Relaxed structures: Mo

A uniaxial stress strained pure Mo along [111]. Positive strain is tensile. The atoms and the rest of the lattice relaxed, so that the only stress is the imposed one.

Mo (Im-3m), +1% uniaxial strain along [111], relaxed in PBEsol (our DFT code):
{"group": "R-3m", "cell": {"a": 4.411, "c": 2.737}, "sites": [["Mo", "3a", 0, 0, 0]]}

Mo (Im-3m), +1% uniaxial strain along [111], relaxed in revPBE (VASP):
{"group": "R-3m", "cell": {"a": 4.467, "c": 2.772}, "sites": [["Mo", "3a", 0, 0, 0]]}

Mo (Im-3m), +1% uniaxial strain along [111], relaxed in r2SCAN (our DFT code):
{"group": "R-3m", "cell": {"a": 4.44, "c": 2.755}, "sites": [["Mo", "3a", 0, 0, 0]]}

Mo (Im-3m), +2% uniaxial strain along [111], relaxed in PBEsol (our DFT code):
{"group": "R-3m", "cell": {"a": 4.395, "c": 2.764}, "sites": [["Mo", "3a", 0, 0, 0]]}

Mo (Im-3m), +2% uniaxial strain along [111], relaxed in revPBE (VASP):
{"group": "R-3m", "cell": {"a": 4.452, "c": 2.799}, "sites": [["Mo", "3a", 0, 0, 0]]}

Mo (Im-3m), +2% uniaxial strain along [111], relaxed in r2SCAN (our DFT code):
{"group": "R-3m", "cell": {"a": 4.426, "c": 2.782}, "sites": [["Mo", "3a", 0, 0, 0]]}

Mo (Im-3m), +3% uniaxial strain along [111], relaxed in PBEsol (our DFT code):
{"group": "R-3m", "cell": {"a": 4.381, "c": 2.791}, "sites": [["Mo", "3a", 0, 0, 0]]}

Mo (Im-3m), +3% uniaxial strain along [111], relaxed in revPBE (VASP):
{"group": "R-3m", "cell": {"a": 4.437, "c": 2.827}, "sites": [["Mo", "3a", 0, 0, 0]]}

Mo (Im-3m), +3% uniaxial strain along [111], relaxed in r2SCAN (our DFT code):
{"group": "R-3m", "cell": {"a": 4.412, "c": 2.81}, "sites": [["Mo", "3a", 0, 0, 0]]}

Mo (Im-3m), +3% uniaxial strain along [111], other dimensions held, relaxed in PBEsol (our DFT code):
{"group": "R-3m", "cell": {"a": 4.425, "c": 2.791}, "sites": [["Mo", "3a", 0, 0, 0]]}

Mo (Im-3m), +3% uniaxial strain along [111], other dimensions held, relaxed in revPBE (VASP):
{"group": "R-3m", "cell": {"a": 4.481, "c": 2.827}, "sites": [["Mo", "3a", 0, 0, 0]]}

Mo (Im-3m), +3% uniaxial strain along [111], other dimensions held, relaxed in r2SCAN (our DFT code):
{"group": "R-3m", "cell": {"a": 4.454, "c": 2.81}, "sites": [["Mo", "3a", 0, 0, 0]]}
